Magnetic moments of Ba3B2V3O12 (P-62m)

The starting structure is that of Ba3B2Ti3O12 (P-62m), with Ti replaced by V.

Method
VASP relaxed the atoms and the lattice in PBE+U, with PBE PAW potentials (B, O, V_pv, Ba_sv_GW), a 520 eV cutoff, Gaussian smearing of 0.05 eV, U = 3.25 eV on V d and 3×3×6 k-points along the computed cell's own vectors. r2SCAN was run once at that geometry, with no U, from the same starting spins. The spins are collinear and spin–orbit coupling is left out, so no moment has an orbital part. An atom's moment is the part within a sphere round it, so the atoms' moments needn't add up to the cell's. In a test, such moments on V to Ni lay typically 0.2 to 0.4 μB from measured ordered moments. In a test, a search of spin orders like the one below ended with antiparallel spins for three in four known antiferromagnets, and with parallel ones for seven in eight ferromagnets.

Computing times, on virtual CPUs of a shared Intel Xeon server
Method | k-points | Work | Runs | Total CPU time
PBE+U (VASP) | 3×3×6 | 1 cell of 20 atoms, relaxed | 3 | 80 min
r2SCAN (VASP) | 3×3×6 | 1 cell of 20 atoms, fixed geometry | 1 | 45 min
A total includes any relaxation, mostly from another method's geometry, and further runs for band edges, spin states, other properties or references, whose cells and meshes can differ.

The PBE+U formation energy is against the pure elements, each relaxed by the same method but with no U on V. It includes the fitted corrections of Wang et al. (2021) that the Materials Project uses: −0.687 eV for each O and −1.700 eV for each V. In a test on known compounds, such values lay typically 0.05 eV per atom from measured enthalpies, and over 0.18 in one case of ten. It doesn't show whether the crystal is stable against other compounds.

Results
Property | Method and value
Net spin moment of the 20-atom cell | PBE+U gives 3.00 μB, r2SCAN gives 2.99 μB
Formation energy | PBE+U gives −2.893 eV/atom
Volume | PBE+U gives 12.91 Å³ per atom

In PBE+U the state given has parallel spins, and a gap at the computed k-points. Its spins started with sizes of 3 μB on V. The crystal was first relaxed from a start with parallel spins, and one other pattern of signs was then tried at that geometry. The first state is the one given. The other had antiparallel spins that don't cancel, with a net moment of 1.34 μB for this cell, and lay 120 meV per atom of V above it. An order that wasn't tried may lie lower. The relaxation kept the symmetry of the atoms and their starting spins. Any distortions of under 0.02 Å were then averaged out.

Structure
The crystal is hexagonal (P-62m). Its 20-atom cell in extended XYZ format, in Å:
20
Lattice="8.8862 0 0 -4.4431 7.6956 0 0 0 3.7768" pbc="T T T"
B 4.443 2.565 0
B 0 5.13 0
O -0.636 3.904 0
O 3.698 1.401 0
O 5.823 2.502 0
O 3.808 3.792 0
O 1.38 5.193 0
O -0.745 6.294 0
O -1.137 1.969 1.888
O 2.274 0 1.888
O 3.306 5.726 1.888
O -3.598 6.231 0
O 7.195 0 0
O 0.846 1.464 0
V 3.408 5.903 0
V 2.07 0 0
V -1.035 1.792 0
Ba 1.802 3.121 1.888
Ba 5.282 0 1.888
Ba -2.641 4.575 1.888

Spin moments in μB, in the same order of atoms:
PBE+U: 0.00 0.00 0.00 0.00 0.00 0.00 0.00 0.00 −0.07 −0.07 −0.07 −0.02 −0.02 −0.02 1.05 1.05 1.05 0.00 0.00 0.00
r2SCAN: 0.00 0.00 0.00 0.00 0.00 0.00 0.00 0.00 −0.10 −0.10 −0.10 −0.08 −0.08 −0.08 1.12 1.12 1.12 0.00 0.00 0.00